Relaxed structures: GdCuGe

In GdCuGe, one Ge atom in 8 was replaced by Si or Sn. All runs used one cell of 24 atoms, in which the atoms and the lattice relaxed.

Si substituting for Ge in GdCuGe (P63/mmc), 1 in 8, spin-polarized, relaxed in PBEsol:
{"group": "P-6m2", "cell": {"a": 8.36, "c": 7.479}, "sites": [["Cu", "1a", 0, 0, 0], ["Cu", "1d", "1/3", "2/3", 0.5], ["Cu", "3j", 0.0061, 0.5031, 0], ["Cu", "3k", 0.3333, 0.1666, 0.5], ["Gd", "2i", "2/3", "1/3", 0.2497], ["Gd", "6n", 0.1669, 0.3339, 0.2496], ["Ge", "1b", 0, 0, 0.5], ["Ge", "3j", 0.3344, 0.1672, 0], ["Ge", "3k", 0.5, 0.0001, 0.5], ["Si", "1c", "1/3", "2/3", 0]]}

Sn substituting for Ge in GdCuGe (P63/mmc), 1 in 8, spin-polarized, relaxed in PBEsol:
{"group": "P-6m2", "cell": {"a": 8.45, "c": 7.477}, "sites": [["Cu", "1a", 0, 0, 0], ["Cu", "1f", "2/3", "1/3", 0.5], ["Cu", "3j", 0.0123, 0.5062, 0], ["Cu", "3k", 0.1675, 0.3349, 0.5], ["Gd", "2h", "1/3", "2/3", 0.2507], ["Gd", "6n", 0.3272, 0.1636, 0.2534], ["Ge", "1b", 0, 0, 0.5], ["Ge", "3j", 0.1659, 0.3319, 0], ["Ge", "3k", 0.5004, 0.0009, 0.5], ["Sn", "1e", "2/3", "1/3", 0]]}
